Relaxed structures from a DFT study of vanadium (V, which isn't a vacancy) on Mo's site in MoS2 (P63/mmc)

They can include metastable forms and reference structures, such as a clean host or a free molecule. Learned potentials proposed many of the starting structures, and made any amorphous part.

A periodic cell (Mo17S36V, charge +1), relaxed in r2SCAN+rVV10:
54
Lattice="9.5196 0 0 4.7598 8.2442 0 0 0 12.4361" pbc="T T T"
S 1.558 0.936 1.589
S 4.766 0.918 1.558
S 7.975 0.941 1.59
S 9.522 3.628 1.589
S 3.172 3.664 1.558
S 6.354 3.667 1.559
S 4.765 6.416 1.559
S 7.941 6.417 1.56
S 11.11 6.418 1.558
Mo 3.17 1.828 3.103
Mo 6.342 1.83 3.103
V 9.515 1.829 3.103
Mo 4.754 4.576 3.102
Mo 7.932 4.582 3.102
Mo 11.1 4.581 3.102
Mo 6.346 7.326 3.102
Mo 9.518 7.328 3.104
Mo 12.689 7.326 3.102
S 1.554 0.939 4.617
S 4.765 0.922 4.649
S 7.974 0.943 4.615
S 9.52 3.633 4.617
S 3.172 3.669 4.646
S 6.351 3.671 4.646
S 4.764 6.418 4.645
S 7.937 6.42 4.645
S 11.11 6.421 4.648
S 3.173 1.828 7.776
S 6.347 1.828 7.776
S 9.52 1.829 7.776
S 4.76 4.576 7.777
S 7.934 4.577 7.776
S 11.106 4.576 7.775
S 6.347 7.325 7.777
S 9.52 7.326 7.777
S 12.694 7.326 7.776
Mo 1.591 0.921 9.327
Mo 4.765 0.921 9.327
Mo 7.939 0.921 9.326
Mo 3.178 3.668 9.326
Mo 6.352 3.669 9.327
Mo 9.525 3.668 9.326
Mo 4.765 6.417 9.327
Mo 7.938 6.417 9.327
Mo 11.111 6.417 9.326
S 3.17 1.834 10.877
S 6.345 1.834 10.877
S 9.517 1.834 10.876
S 4.757 4.582 10.876
S 7.932 4.582 10.876
S 11.103 4.582 10.876
S 6.344 7.331 10.877
S 9.518 7.33 10.876
S 12.69 7.331 10.876

A periodic cell (Mo17S36V, charge -1), relaxed in r2SCAN+rVV10:
54
Lattice="9.5196 0 0 4.7598 8.2442 0 0 0 12.4361" pbc="T T T"
S 1.534 0.93 1.601
S 4.747 0.911 1.568
S 7.957 0.932 1.601
S 9.504 3.616 1.601
S 3.154 3.655 1.574
S 6.334 3.659 1.574
S 4.746 6.407 1.574
S 7.921 6.409 1.574
S 11.092 6.408 1.569
Mo 3.156 1.82 3.125
Mo 6.325 1.825 3.124
V 9.499 1.821 3.127
Mo 4.739 4.569 3.123
Mo 7.914 4.571 3.124
Mo 11.087 4.572 3.125
Mo 6.328 7.316 3.124
Mo 9.503 7.32 3.124
Mo 12.675 7.314 3.124
S 1.536 0.927 4.649
S 7.957 0.931 4.645
S 9.503 3.618 4.649
S 4.748 0.909 4.679
S 3.155 3.656 4.674
S 6.334 3.659 4.674
S 4.747 6.406 4.674
S 7.921 6.408 4.673
S 11.093 6.408 4.678
S 3.172 1.832 7.767
S 6.347 1.832 7.766
S 9.519 1.833 7.767
S 4.759 4.58 7.768
S 7.933 4.58 7.768
S 11.105 4.58 7.768
S 6.346 7.329 7.767
S 9.519 7.329 7.768
S 12.693 7.329 7.766
Mo 1.59 0.92 9.322
Mo 4.764 0.92 9.322
Mo 7.938 0.92 9.321
Mo 3.177 3.668 9.322
Mo 6.351 3.668 9.322
Mo 9.524 3.668 9.322
Mo 4.764 6.417 9.321
Mo 7.937 6.416 9.322
Mo 11.111 6.416 9.321
S 3.173 1.831 10.877
S 6.347 1.831 10.876
S 9.52 1.831 10.877
S 4.76 4.58 10.876
S 7.933 4.579 10.877
S 11.106 4.579 10.877
S 6.346 7.328 10.877
S 9.52 7.328 10.876
S 12.693 7.329 10.876

A periodic cell (Mo17S36V, atomic moments summing to 0.9 μB), relaxed in r2SCAN+rVV10:
54
Lattice="9.5196 0 0 4.7598 8.2442 0 0 0 12.4361" pbc="T T T"
S 1.556 0.937 1.585
S 4.765 0.92 1.554
S 7.974 0.941 1.586
S 9.521 3.63 1.585
S 3.172 3.666 1.556
S 6.353 3.669 1.557
S 4.765 6.417 1.557
S 7.939 6.418 1.558
S 11.11 6.419 1.554
Mo 3.172 1.828 3.103
Mo 6.343 1.832 3.103
V 9.516 1.83 3.103
Mo 4.755 4.577 3.103
Mo 7.932 4.582 3.103
Mo 11.101 4.582 3.103
Mo 6.346 7.326 3.103
Mo 9.519 7.329 3.103
Mo 12.691 7.325 3.103
S 1.555 0.937 4.621
S 7.974 0.941 4.62
S 9.521 3.631 4.622
S 6.352 3.669 4.649
S 4.764 6.417 4.649
S 7.939 6.419 4.649
S 4.765 0.92 4.653
S 3.172 3.666 4.65
S 11.11 6.419 4.652
S 3.173 1.83 7.773
S 6.346 1.83 7.773
S 9.519 1.831 7.773
S 4.76 4.579 7.774
S 7.933 4.578 7.773
S 11.106 4.578 7.773
S 6.346 7.327 7.773
S 9.52 7.327 7.774
S 12.693 7.327 7.773
Mo 1.591 0.92 9.326
Mo 4.764 0.92 9.326
Mo 7.938 0.921 9.326
Mo 3.177 3.668 9.326
Mo 6.351 3.668 9.326
Mo 9.524 3.668 9.326
Mo 4.764 6.417 9.326
Mo 7.937 6.416 9.326
Mo 11.111 6.417 9.325
S 3.171 1.832 10.879
S 6.346 1.832 10.879
S 9.519 1.833 10.879
S 4.758 4.58 10.878
S 7.932 4.58 10.879
S 11.104 4.58 10.879
S 6.345 7.329 10.879
S 9.519 7.329 10.878
S 12.691 7.33 10.879

A periodic cell (Mo37S76V, charge +1), relaxed in r2SCAN+rVV10:
114
Lattice="-11.1062 -8.2442 0 1.5866 -13.7404 0 -3.1732 -5.4962 12.4361" pbc="T T T"
S -7.966 -21.051 1.586
S -9.521 -18.361 1.583
S -6.353 -18.327 1.552
S -7.939 -15.573 1.553
S -4.764 -15.577 1.555
S -1.588 -15.571 1.556
S -9.52 -12.818 1.553
S -6.347 -12.824 1.554
S -3.169 -12.828 1.555
S 0.037 -12.805 1.587
S -11.105 -10.07 1.553
S -7.931 -10.073 1.554
S -4.754 -10.079 1.554
S -1.58 -10.08 1.551
S -6.347 -7.332 1.556
S -3.17 -7.33 1.554
S 0.003 -7.327 1.553
S -4.763 -4.583 1.556
S -1.585 -4.577 1.554
V -9.521 -20.153 3.106
Mo -6.346 -20.155 3.107
Mo -7.936 -17.403 3.104
Mo -4.77 -17.41 3.105
Mo -6.35 -14.656 3.104
Mo -3.177 -14.658 3.105
Mo 0 -14.656 3.106
Mo -9.52 -14.648 3.104
Mo -11.106 -11.898 3.106
Mo -7.931 -11.905 3.106
Mo -4.758 -11.91 3.105
Mo -1.585 -11.907 3.105
Mo -9.517 -9.159 3.107
Mo -6.342 -9.163 3.106
Mo -3.164 -9.164 3.104
Mo 0.002 -9.156 3.103
Mo -4.756 -6.414 3.106
Mo -1.585 -6.408 3.104
Mo -3.175 -3.664 3.106
S -7.969 -21.048 4.628
S -9.522 -18.356 4.627
S 0.036 -12.802 4.625
S -6.355 -18.323 4.658
S -3.177 -18.321 4.655
S -11.104 -15.569 4.655
S -7.939 -15.571 4.655
S -4.766 -15.575 4.655
S -1.589 -15.569 4.656
S -9.52 -12.817 4.657
S -6.347 -12.823 4.656
S -3.17 -12.826 4.655
S -11.107 -10.069 4.66
S -7.931 -10.072 4.659
S -4.754 -10.078 4.656
S -1.58 -10.077 4.658
S -6.347 -7.331 4.657
S -3.17 -7.329 4.656
S -1.586 -4.576 4.656
S -11.104 -22.9 7.771
S -9.518 -20.153 7.772
S -6.345 -20.153 7.771
S -11.104 -17.405 7.771
S -7.932 -17.405 7.771
S -4.758 -17.405 7.772
S -1.584 -17.404 7.772
S -12.692 -14.657 7.772
S -9.518 -14.657 7.773
S -6.344 -14.657 7.773
S -3.171 -14.657 7.772
S -11.105 -11.908 7.772
S -7.932 -11.909 7.772
S -4.758 -11.909 7.772
S -1.584 -11.909 7.771
S -9.519 -9.159 7.772
S -6.346 -9.16 7.772
S -3.172 -9.161 7.772
S -4.758 -6.413 7.772
Mo -9.52 -23.816 9.327
Mo -11.106 -21.069 9.327
Mo -7.933 -21.068 9.327
Mo -12.693 -18.321 9.326
Mo -9.519 -18.321 9.326
Mo -6.345 -18.32 9.326
Mo -3.172 -18.32 9.326
Mo -11.107 -15.573 9.326
Mo -7.932 -15.573 9.327
Mo -4.758 -15.573 9.327
Mo -1.585 -15.573 9.326
Mo -12.693 -12.824 9.327
Mo -9.52 -12.824 9.327
Mo -6.347 -12.824 9.327
Mo -3.173 -12.825 9.326
Mo -7.934 -10.076 9.326
Mo -4.76 -10.076 9.326
Mo -6.346 -7.328 9.326
Mo -3.173 -7.329 9.327
S -11.106 -22.899 10.882
S -7.933 -22.898 10.881
S -12.692 -20.151 10.88
S -9.519 -20.15 10.881
S -6.345 -20.15 10.88
S -11.106 -17.403 10.88
S -7.932 -17.402 10.88
S -4.758 -17.403 10.881
S -1.586 -17.402 10.881
S -12.693 -14.654 10.881
S -9.52 -14.654 10.88
S -6.345 -14.654 10.88
S -3.171 -14.655 10.881
S -11.107 -11.906 10.882
S -7.933 -11.906 10.881
S -4.759 -11.906 10.88
S -6.346 -9.158 10.88
S -3.173 -9.158 10.88
S -4.759 -6.409 10.881

A periodic cell (Mo37S76V, atomic moments summing to 0.9 μB), relaxed in r2SCAN+rVV10:
114
Lattice="-11.1062 -8.2442 0 1.5866 -13.7404 0 -3.1732 -5.4962 12.4361" pbc="T T T"
S -7.967 -21.05 1.583
S -9.52 -18.359 1.581
S -6.352 -18.325 1.551
S -7.938 -15.573 1.551
S -4.764 -15.575 1.553
S -1.587 -15.57 1.553
S -9.519 -12.818 1.552
S -6.346 -12.824 1.552
S -3.169 -12.827 1.552
S 0.037 -12.804 1.583
S -11.106 -10.07 1.551
S -7.931 -10.072 1.551
S -4.755 -10.079 1.553
S -1.58 -10.079 1.55
S -6.347 -7.331 1.553
S -3.17 -7.33 1.552
S 0.004 -7.327 1.551
S -4.762 -4.582 1.554
S -1.585 -4.577 1.552
V -9.52 -20.152 3.106
Mo -6.345 -20.153 3.106
Mo -7.934 -17.402 3.105
Mo -4.766 -17.408 3.106
Mo -6.349 -14.655 3.105
Mo -3.176 -14.656 3.105
Mo 0.001 -14.656 3.106
Mo -9.519 -14.649 3.105
Mo -11.105 -11.899 3.106
Mo -7.93 -11.903 3.106
Mo -4.757 -11.91 3.105
Mo -1.586 -11.907 3.105
Mo -9.517 -9.16 3.107
Mo -6.342 -9.161 3.106
Mo -3.165 -9.162 3.105
Mo 0.001 -9.156 3.105
Mo -4.757 -6.413 3.106
Mo -1.584 -6.408 3.105
Mo -3.174 -3.662 3.106
S -7.967 -21.049 4.63
S -9.521 -18.357 4.63
S 0.036 -12.803 4.628
S -6.353 -18.323 4.66
S -3.175 -18.321 4.658
S -11.103 -15.571 4.659
S -7.938 -15.572 4.658
S -4.764 -15.575 4.657
S -1.588 -15.569 4.659
S -9.519 -12.818 4.659
S -6.346 -12.824 4.659
S -3.169 -12.826 4.659
S -11.106 -10.07 4.661
S -7.932 -10.071 4.66
S -4.755 -10.078 4.658
S -1.58 -10.078 4.66
S -6.348 -7.33 4.659
S -3.169 -7.329 4.658
S -1.586 -4.577 4.658
S -11.105 -22.899 7.769
S -9.518 -20.152 7.77
S -6.346 -20.152 7.769
S -11.104 -17.404 7.769
S -7.932 -17.404 7.769
S -4.758 -17.404 7.77
S -1.585 -17.404 7.77
S -12.692 -14.656 7.771
S -9.518 -14.656 7.771
S -6.345 -14.656 7.771
S -3.171 -14.656 7.77
S -11.105 -11.907 7.771
S -7.932 -11.908 7.771
S -4.758 -11.908 7.77
S -1.584 -11.908 7.769
S -9.519 -9.159 7.77
S -6.346 -9.159 7.77
S -3.172 -9.16 7.77
S -4.758 -6.412 7.771
Mo -9.52 -23.817 9.327
Mo -11.106 -21.069 9.326
Mo -7.933 -21.068 9.326
Mo -12.693 -18.321 9.325
Mo -9.519 -18.321 9.326
Mo -6.346 -18.321 9.326
Mo -3.172 -18.321 9.326
Mo -11.107 -15.573 9.326
Mo -7.933 -15.573 9.326
Mo -4.759 -15.573 9.327
Mo -1.586 -15.573 9.326
Mo -12.693 -12.825 9.327
Mo -9.52 -12.824 9.327
Mo -6.347 -12.825 9.326
Mo -3.173 -12.825 9.326
Mo -7.934 -10.076 9.326
Mo -4.76 -10.077 9.326
Mo -6.346 -7.328 9.326
Mo -3.173 -7.329 9.327
S -11.106 -22.899 10.883
S -7.933 -22.899 10.882
S -12.692 -20.151 10.882
S -9.519 -20.151 10.882
S -6.345 -20.151 10.882
S -11.106 -17.403 10.882
S -7.932 -17.403 10.882
S -4.758 -17.403 10.883
S -1.585 -17.403 10.883
S -12.692 -14.654 10.883
S -9.519 -14.655 10.882
S -6.345 -14.655 10.882
S -3.171 -14.655 10.883
S -11.106 -11.907 10.883
S -7.933 -11.906 10.882
S -4.759 -11.907 10.882
S -6.346 -9.158 10.882
S -3.173 -9.159 10.882
S -4.759 -6.41 10.883

A periodic cell (Mo37S76V, charge -1), relaxed in r2SCAN+rVV10:
114
Lattice="-11.1062 -8.2442 0 1.5866 -13.7404 0 -3.1732 -5.4962 12.4361" pbc="T T T"
S -7.986 -21.056 1.594
S -9.536 -18.371 1.594
S -6.366 -18.331 1.566
S -7.953 -15.585 1.565
S -4.778 -15.581 1.567
S -1.601 -15.575 1.565
S -9.535 -12.83 1.567
S -6.362 -12.833 1.566
S -3.183 -12.833 1.565
S 0.022 -12.811 1.594
S -11.122 -10.08 1.565
S -7.951 -10.078 1.565
S -4.774 -10.086 1.568
S -1.599 -10.086 1.565
S -6.368 -7.337 1.566
S -3.188 -7.337 1.567
S -0.013 -7.34 1.566
S -4.777 -4.589 1.567
S -1.602 -4.586 1.567
V -9.535 -20.161 3.123
Mo -6.363 -20.156 3.122
Mo -7.947 -17.415 3.122
Mo -4.776 -17.412 3.122
Mo -9.534 -14.662 3.122
Mo -6.366 -14.664 3.122
Mo -3.188 -14.663 3.122
Mo -0.012 -14.663 3.122
Mo -11.121 -11.912 3.122
Mo -7.946 -11.91 3.122
Mo -4.772 -11.919 3.122
Mo -1.6 -11.913 3.122
Mo -9.537 -9.168 3.122
Mo -6.361 -9.167 3.122
Mo -3.186 -9.168 3.122
Mo -0.017 -9.169 3.122
Mo -4.776 -6.421 3.122
Mo -1.599 -6.418 3.122
Mo -3.19 -3.667 3.122
S 0.022 -12.811 4.649
S -7.985 -21.057 4.651
S -9.536 -18.37 4.65
S -6.365 -18.33 4.678
S -3.19 -18.329 4.676
S -11.119 -15.584 4.678
S -7.953 -15.585 4.678
S -4.778 -15.581 4.676
S -1.601 -15.576 4.678
S -9.535 -12.83 4.676
S -6.363 -12.833 4.677
S -3.183 -12.834 4.678
S -11.122 -10.081 4.678
S -7.951 -10.079 4.679
S -4.774 -10.087 4.676
S -1.599 -10.087 4.678
S -6.367 -7.337 4.678
S -3.188 -7.337 4.676
S -1.603 -4.587 4.676
S -11.105 -22.899 7.775
S -9.519 -20.151 7.775
S -6.346 -20.151 7.774
S -11.105 -17.404 7.774
S -7.932 -17.404 7.775
S -4.758 -17.403 7.775
S -1.585 -17.403 7.775
S -12.692 -14.655 7.775
S -9.519 -14.655 7.775
S -6.345 -14.655 7.776
S -3.172 -14.656 7.775
S -11.105 -11.907 7.775
S -7.932 -11.907 7.775
S -4.758 -11.907 7.775
S -1.585 -11.908 7.775
S -9.519 -9.158 7.774
S -6.346 -9.159 7.775
S -3.172 -9.159 7.775
S -4.759 -6.411 7.775
Mo -9.52 -23.817 9.332
Mo -11.106 -21.069 9.332
Mo -7.933 -21.069 9.332
Mo -12.693 -18.321 9.331
Mo -9.52 -18.321 9.332
Mo -6.346 -18.321 9.332
Mo -3.173 -18.321 9.332
Mo -11.107 -15.573 9.332
Mo -7.933 -15.573 9.332
Mo -4.759 -15.573 9.332
Mo -1.586 -15.573 9.332
Mo -12.693 -12.825 9.332
Mo -9.52 -12.825 9.332
Mo -6.347 -12.825 9.332
Mo -3.173 -12.825 9.332
Mo -7.934 -10.076 9.331
Mo -4.76 -10.077 9.332
Mo -6.346 -7.328 9.332
Mo -3.173 -7.328 9.332
S -11.105 -22.9 10.89
S -7.932 -22.899 10.889
S -12.691 -20.152 10.889
S -9.518 -20.152 10.889
S -6.345 -20.151 10.889
S -11.105 -17.404 10.889
S -7.932 -17.404 10.889
S -4.758 -17.403 10.89
S -1.585 -17.403 10.889
S -12.692 -14.655 10.889
S -9.519 -14.655 10.889
S -6.345 -14.655 10.889
S -3.171 -14.656 10.89
S -11.106 -11.907 10.89
S -7.932 -11.907 10.889
S -4.759 -11.908 10.889
S -6.345 -9.159 10.889
S -3.172 -9.159 10.889
S -4.759 -6.41 10.89

A periodic cell (Mo17S36V, charge +1), relaxed in HSE06:
54
Lattice="9.5196 0 0 4.7598 8.2442 0 0 0 12.4361" pbc="T T T"
S 1.556 0.934 1.609
S 4.765 0.917 1.577
S 7.974 0.939 1.609
S 9.521 3.627 1.608
S 3.171 3.663 1.577
S 6.352 3.666 1.578
S 4.764 6.415 1.578
S 7.94 6.416 1.579
S 11.109 6.417 1.577
Mo 3.17 1.828 3.103
Mo 6.342 1.83 3.103
V 9.515 1.829 3.103
Mo 4.754 4.576 3.102
Mo 7.932 4.581 3.102
Mo 11.1 4.581 3.102
Mo 6.346 7.326 3.102
Mo 9.518 7.328 3.104
Mo 12.689 7.326 3.102
S 1.553 0.938 4.598
S 4.763 0.921 4.63
S 7.973 0.942 4.596
S 9.519 3.632 4.598
S 3.171 3.668 4.627
S 6.349 3.67 4.627
S 4.763 6.417 4.626
S 7.936 6.419 4.626
S 11.109 6.42 4.629
S 3.175 1.829 7.795
S 6.349 1.829 7.795
S 9.522 1.83 7.795
S 4.762 4.578 7.796
S 7.935 4.578 7.795
S 11.108 4.578 7.794
S 6.349 7.327 7.795
S 9.521 7.327 7.795
S 12.695 7.327 7.795
Mo 1.591 0.921 9.327
Mo 4.765 0.921 9.327
Mo 7.939 0.921 9.326
Mo 3.178 3.669 9.327
Mo 6.352 3.669 9.327
Mo 9.525 3.669 9.326
Mo 4.765 6.418 9.327
Mo 7.938 6.417 9.327
Mo 11.112 6.417 9.326
S 3.172 1.835 10.858
S 6.346 1.835 10.858
S 9.519 1.836 10.858
S 4.759 4.583 10.857
S 7.933 4.583 10.858
S 11.104 4.584 10.857
S 6.345 7.332 10.858
S 9.519 7.331 10.857
S 12.692 7.332 10.857

A periodic cell (Mo17S36V, net moment 1 μB), relaxed in HSE06:
54
Lattice="9.5196 0 0 4.7598 8.2442 0 0 0 12.4361" pbc="T T T"
S 1.554 0.936 1.604
S 4.764 0.918 1.573
S 7.973 0.94 1.605
S 9.52 3.629 1.604
S 3.17 3.664 1.575
S 6.351 3.667 1.576
S 4.763 6.416 1.576
S 7.938 6.417 1.577
S 11.108 6.418 1.573
Mo 3.171 1.828 3.103
Mo 6.343 1.832 3.103
V 9.516 1.83 3.103
Mo 4.755 4.577 3.103
Mo 7.932 4.581 3.103
Mo 11.101 4.582 3.103
Mo 6.346 7.326 3.103
Mo 9.519 7.329 3.103
Mo 12.691 7.325 3.103
S 1.553 0.936 4.602
S 4.763 0.919 4.634
S 7.973 0.94 4.601
S 9.519 3.63 4.603
S 3.17 3.665 4.631
S 6.351 3.668 4.63
S 4.763 6.416 4.63
S 7.937 6.417 4.63
S 11.108 6.418 4.633
S 3.174 1.831 7.792
S 6.348 1.831 7.792
S 9.521 1.832 7.792
S 4.761 4.58 7.793
S 7.935 4.58 7.792
S 11.107 4.58 7.792
S 6.348 7.329 7.792
S 9.521 7.328 7.793
S 12.694 7.329 7.792
Mo 1.591 0.921 9.326
Mo 4.764 0.921 9.326
Mo 7.938 0.921 9.326
Mo 3.177 3.668 9.326
Mo 6.351 3.668 9.326
Mo 9.524 3.668 9.326
Mo 4.764 6.417 9.326
Mo 7.937 6.416 9.326
Mo 11.111 6.417 9.326
S 3.173 1.834 10.86
S 6.347 1.833 10.86
S 9.52 1.834 10.86
S 4.76 4.582 10.859
S 7.934 4.581 10.86
S 11.106 4.582 10.86
S 6.347 7.331 10.86
S 9.52 7.33 10.86
S 12.693 7.331 10.86

A periodic cell (Mo17S36V, charge -1), relaxed in HSE06:
54
Lattice="9.5196 0 0 4.7598 8.2442 0 0 0 12.4361" pbc="T T T"
S 1.532 0.928 1.62
S 4.745 0.909 1.587
S 7.955 0.931 1.62
S 9.502 3.615 1.62
S 3.152 3.654 1.593
S 6.333 3.658 1.593
S 4.745 6.406 1.593
S 7.92 6.407 1.593
S 11.09 6.407 1.588
Mo 3.156 1.82 3.125
Mo 6.325 1.824 3.124
V 9.499 1.821 3.127
Mo 4.739 4.569 3.123
Mo 7.914 4.571 3.124
Mo 11.087 4.572 3.125
Mo 6.327 7.316 3.124
Mo 9.503 7.32 3.124
Mo 12.675 7.314 3.124
S 1.534 0.926 4.63
S 7.955 0.93 4.626
S 9.502 3.617 4.63
S 4.747 0.908 4.66
S 3.154 3.655 4.655
S 6.332 3.658 4.655
S 4.745 6.405 4.655
S 7.92 6.407 4.654
S 11.091 6.407 4.659
S 3.174 1.833 7.786
S 6.348 1.833 7.785
S 9.521 1.834 7.786
S 4.761 4.581 7.787
S 7.935 4.581 7.787
S 11.107 4.581 7.786
S 6.348 7.33 7.786
S 9.521 7.33 7.787
S 12.694 7.331 7.785
Mo 1.591 0.92 9.322
Mo 4.764 0.921 9.322
Mo 7.938 0.921 9.321
Mo 3.177 3.668 9.322
Mo 6.351 3.668 9.322
Mo 9.524 3.668 9.322
Mo 4.764 6.417 9.322
Mo 7.937 6.416 9.322
Mo 11.111 6.416 9.322
S 3.174 1.833 10.858
S 6.348 1.832 10.858
S 9.521 1.833 10.858
S 4.761 4.581 10.857
S 7.934 4.58 10.858
S 11.107 4.581 10.858
S 6.347 7.33 10.858
S 9.522 7.329 10.857
S 12.694 7.33 10.857

A periodic cell (Mo17S36V, charge +1), relaxed in DD-RSH-CAM:
54
Lattice="9.5196 0 0 4.7598 8.2442 0 0 0 12.4361" pbc="T T T"
S 1.556 0.934 1.609
S 4.765 0.917 1.577
S 7.974 0.94 1.609
S 9.521 3.628 1.608
S 3.171 3.663 1.577
S 6.352 3.666 1.579
S 4.764 6.415 1.579
S 7.94 6.416 1.58
S 11.109 6.417 1.578
Mo 3.17 1.827 3.103
Mo 6.342 1.83 3.103
V 9.515 1.829 3.103
Mo 4.753 4.576 3.102
Mo 7.932 4.581 3.102
Mo 11.1 4.581 3.102
Mo 6.346 7.326 3.102
Mo 9.518 7.328 3.104
Mo 12.689 7.326 3.102
S 1.553 0.938 4.597
S 4.763 0.921 4.63
S 7.973 0.942 4.596
S 9.519 3.632 4.597
S 3.171 3.668 4.627
S 6.35 3.67 4.626
S 4.763 6.417 4.625
S 7.936 6.419 4.626
S 11.109 6.42 4.629
S 3.175 1.829 7.796
S 6.348 1.829 7.795
S 9.521 1.83 7.795
S 4.761 4.577 7.796
S 7.935 4.578 7.795
S 11.107 4.577 7.795
S 6.348 7.326 7.796
S 9.521 7.327 7.796
S 12.695 7.327 7.795
Mo 1.591 0.921 9.327
Mo 4.765 0.921 9.327
Mo 7.939 0.922 9.326
Mo 3.178 3.669 9.327
Mo 6.353 3.669 9.327
Mo 9.525 3.669 9.326
Mo 4.765 6.418 9.327
Mo 7.938 6.417 9.327
Mo 11.112 6.417 9.326
S 3.171 1.835 10.858
S 6.346 1.835 10.858
S 9.519 1.835 10.857
S 4.758 4.583 10.856
S 7.933 4.583 10.857
S 11.104 4.583 10.857
S 6.345 7.332 10.857
S 9.519 7.331 10.857
S 12.691 7.332 10.857

A periodic cell (Mo17S36V, net moment 1 μB), relaxed in DD-RSH-CAM:
54
Lattice="9.5196 0 0 4.7598 8.2442 0 0 0 12.4361" pbc="T T T"
S 1.554 0.936 1.605
S 4.764 0.919 1.573
S 7.973 0.94 1.606
S 9.52 3.629 1.604
S 3.171 3.664 1.576
S 6.351 3.668 1.576
S 4.764 6.416 1.576
S 7.938 6.417 1.577
S 11.108 6.418 1.574
Mo 3.171 1.828 3.103
Mo 6.342 1.832 3.103
V 9.516 1.83 3.103
Mo 4.754 4.577 3.103
Mo 7.932 4.581 3.103
Mo 11.101 4.581 3.103
Mo 6.346 7.326 3.103
Mo 9.519 7.329 3.103
Mo 12.69 7.325 3.103
S 1.553 0.936 4.602
S 4.764 0.919 4.634
S 7.973 0.94 4.601
S 9.52 3.63 4.602
S 3.17 3.665 4.631
S 6.351 3.668 4.63
S 4.763 6.416 4.63
S 7.937 6.418 4.63
S 11.109 6.418 4.633
S 3.174 1.831 7.792
S 6.348 1.831 7.792
S 9.521 1.832 7.792
S 4.761 4.58 7.793
S 7.934 4.579 7.792
S 11.107 4.579 7.792
S 6.348 7.328 7.793
S 9.521 7.328 7.793
S 12.694 7.328 7.792
Mo 1.591 0.921 9.326
Mo 4.765 0.921 9.326
Mo 7.938 0.921 9.326
Mo 3.177 3.668 9.326
Mo 6.351 3.668 9.326
Mo 9.524 3.668 9.326
Mo 4.764 6.417 9.326
Mo 7.938 6.417 9.326
Mo 11.111 6.417 9.326
S 3.173 1.833 10.86
S 6.347 1.833 10.86
S 9.52 1.834 10.859
S 4.76 4.582 10.859
S 7.934 4.581 10.859
S 11.106 4.582 10.859
S 6.346 7.331 10.86
S 9.52 7.33 10.859
S 12.693 7.331 10.859

A periodic cell (Mo17S36V, charge -1), relaxed in DD-RSH-CAM:
54
Lattice="9.5196 0 0 4.7598 8.2442 0 0 0 12.4361" pbc="T T T"
S 1.533 0.928 1.621
S 4.745 0.909 1.587
S 7.955 0.931 1.621
S 9.502 3.615 1.621
S 3.152 3.654 1.593
S 6.333 3.658 1.593
S 4.745 6.406 1.593
S 7.92 6.408 1.593
S 11.091 6.407 1.589
Mo 3.156 1.82 3.125
Mo 6.325 1.824 3.124
V 9.499 1.821 3.127
Mo 4.739 4.568 3.123
Mo 7.913 4.571 3.124
Mo 11.086 4.572 3.125
Mo 6.327 7.316 3.124
Mo 9.503 7.32 3.124
Mo 12.674 7.314 3.124
S 1.534 0.927 4.629
S 7.955 0.93 4.626
S 9.502 3.617 4.629
S 4.747 0.909 4.66
S 3.154 3.655 4.655
S 6.333 3.658 4.654
S 4.745 6.405 4.654
S 7.92 6.407 4.654
S 11.091 6.407 4.659
S 3.174 1.833 7.787
S 6.348 1.833 7.786
S 9.521 1.834 7.786
S 4.761 4.581 7.787
S 7.934 4.581 7.787
S 11.107 4.581 7.787
S 6.347 7.33 7.787
S 9.52 7.33 7.787
S 12.694 7.33 7.785
Mo 1.591 0.921 9.322
Mo 4.765 0.921 9.322
Mo 7.938 0.921 9.321
Mo 3.177 3.668 9.322
Mo 6.351 3.668 9.322
Mo 9.524 3.668 9.322
Mo 4.764 6.417 9.322
Mo 7.937 6.416 9.322
Mo 11.111 6.416 9.322
S 3.174 1.832 10.857
S 6.348 1.832 10.857
S 9.521 1.832 10.858
S 4.761 4.581 10.857
S 7.934 4.58 10.857
S 11.107 4.58 10.857
S 6.347 7.329 10.857
S 9.522 7.329 10.857
S 12.694 7.33 10.857
